Relaxed structures: TlI

Biaxial strain was applied to a sheet of TlI in its plane. Positive strain is tensile. Only the atoms relaxed in the strained cells.

A sheet of TlI, relaxed in r2SCAN+rVV10 (VASP) (doubtful: two programs disagree under rev-vdW-DF2):
4
Lattice="4.9084 0 0 0 4.9084 0 0 0 16.692" pbc="T T F"
Tl 3.681 2.454 6.581
I 1.227 0 6.832
I 3.681 2.454 9.86
Tl 1.227 0 10.111

A sheet of TlI, relaxed in rev-vdW-DF2 (VASP) (doubtful: two programs disagree under rev-vdW-DF2):
4
Lattice="4.9277 0 0 0 4.9277 0 0 0 16.692" pbc="T T F"
Tl 3.696 2.464 6.605
I 1.232 0 6.789
I 3.696 2.464 9.903
Tl 1.232 0 10.087

A sheet of TlI, relaxed in LDA (GPAW):
4
Lattice="4.7331 0 0 0 4.7331 0 0 0 16.692" pbc="T T F"
Tl 3.55 2.367 6.634
I 1.183 0 6.873
I 3.55 2.367 9.819
Tl 1.183 0 10.058

A sheet of TlI, +1.5% biaxial strain in its plane, relaxed in r2SCAN+rVV10 (VASP):
4
Lattice="4.9826 0 0 0 4.9826 0 0 0 16.692" pbc="T T F"
Tl 3.737 2.491 6.616
I 1.246 0 6.811
I 3.737 2.491 9.881
Tl 1.246 0 10.076

A sheet of TlI, +1.5% biaxial strain in its plane, relaxed in rev-vdW-DF2 (VASP):
4
Lattice="5.0015 0 0 0 5.0015 0 0 0 16.692" pbc="T T F"
Tl 3.751 2.501 6.644
I 1.25 0 6.765
I 3.751 2.501 9.927
Tl 1.25 0 10.048

A sheet of TlI, +1.5% biaxial strain in its plane, relaxed in LDA (SIESTA):
4
Lattice="4.8355 0 0 0 4.8355 0 0 0 16.692" pbc="T T F"
Tl 3.627 2.418 6.674
I 1.209 0 6.812
I 3.627 2.418 9.88
Tl 1.209 0 10.018

A sheet of TlI, +3% biaxial strain in its plane, relaxed in r2SCAN+rVV10 (VASP):
4
Lattice="5.0562 0 0 0 5.0562 0 0 0 16.692" pbc="T T F"
Tl 3.792 2.528 6.65
I 1.264 0 6.794
I 3.792 2.528 9.898
Tl 1.264 0 10.042

A sheet of TlI, +3% biaxial strain in its plane, relaxed in rev-vdW-DF2 (VASP):
4
Lattice="5.0754 0 0 0 5.0754 0 0 0 16.692" pbc="T T F"
Tl 3.807 2.538 6.667
I 1.269 0 6.756
I 3.807 2.538 9.936
Tl 1.269 0 10.025

A sheet of TlI, +3% biaxial strain in its plane, relaxed in LDA (SIESTA):
4
Lattice="4.9069 0 0 0 4.9069 0 0 0 16.692" pbc="T T F"
Tl 3.68 2.453 6.701
I 1.227 0 6.796
I 3.68 2.453 9.896
Tl 1.227 0 9.991

A sheet of TlI, +6% biaxial strain in its plane, relaxed in r2SCAN+rVV10 (VASP):
4
Lattice="5.2035 0 0 0 5.2035 0 0 0 16.692" pbc="T T F"
Tl 3.903 2.602 6.691
I 1.301 0 6.785
I 3.903 2.602 9.907
Tl 1.301 0 10.001

A sheet of TlI, +6% biaxial strain in its plane, relaxed in rev-vdW-DF2 (VASP):
4
Lattice="5.2232 0 0 0 5.2232 0 0 0 16.692" pbc="T T F"
Tl 3.917 2.612 6.699
I 1.306 0 6.755
I 3.917 2.612 9.937
Tl 1.306 0 9.993

A sheet of TlI, +6% biaxial strain in its plane, relaxed in LDA (GPAW):
4
Lattice="5.0175 0 0 0 5.0175 0 0 0 16.692" pbc="T T F"
Tl 3.763 2.509 6.747
I 1.254 0 6.811
Tl 1.254 0 9.945
I 3.763 2.509 9.881
